Trigonal In2Ga2NAs3 from first principles

This crystal was built from In2Ga2PAs3 (R3m; itself made from InAs by substitution) by replacing P by N.

The geometry is from r2SCAN (our DFT code, 500 eV cutoff) under symmetry constraints. Values from PBE (VASP) and the machine-learned potential PET-OMat-S follow a separate relaxation.

Computing times, on virtual CPUs of a shared Intel Xeon (Granite Rapids) server
Method | k-points | One run
r2SCAN (our DFT code) | 11×11×11 | 2.8 min on 4 CPUs
r2SCAN (VASP) | 11×11×11 | not given
PBE (VASP) | 11×11×11 | not given
r2SCAN+SOC (our DFT code) | 11×11×11 | 13 min on 4 CPUs
PET-OMat-S | n/a | under 1 s on 1 CPU
One run is the wall time to compute the 8-atom cell from scratch, at fixed geometry with those k-points, plus any analysis of its bands, orbitals and charges, which differs between methods.

The density of states is a broadened average over interpolated bands, and can be 20% or more from the value at the Fermi level itself.

The crystal is trigonal (R3m). Its primitive cell in extended XYZ format, in Å:
8
Lattice="1.9807 3.4307 0 1.9807 -3.4307 0 0 2.2871 -13.058" pbc="T T T"
N 1.981 3.431 -0.019
Ga 1.981 1.144 -4.059
Ga 1.981 3.431 -7.351
As 1.981 -1.144 -3.226
As 1.981 1.144 -6.515
As 1.981 3.431 -9.783
In 1.981 -1.144 -0.57
In 1.981 -1.144 -10.915

Property | r2SCAN | PBE | PET-OMat-S
Formation energy (eV/atom) | −0.216 | −0.090 | −0.099
Volume per atom (Å³) | 22.18 | 23.10 | 23.12
Bulk modulus (GPa) | n/a | n/a | 63
Density of states at E_F (states/eV per atom) | 0.08 | 0.10 | n/a

It has no band gap in r2SCAN. The tight-binding model GFN1-xTB has no result, as it failed a test of convergence.

At 0 K, PET-OMat-S finds no imaginary vibration in a supercell of 32 atoms.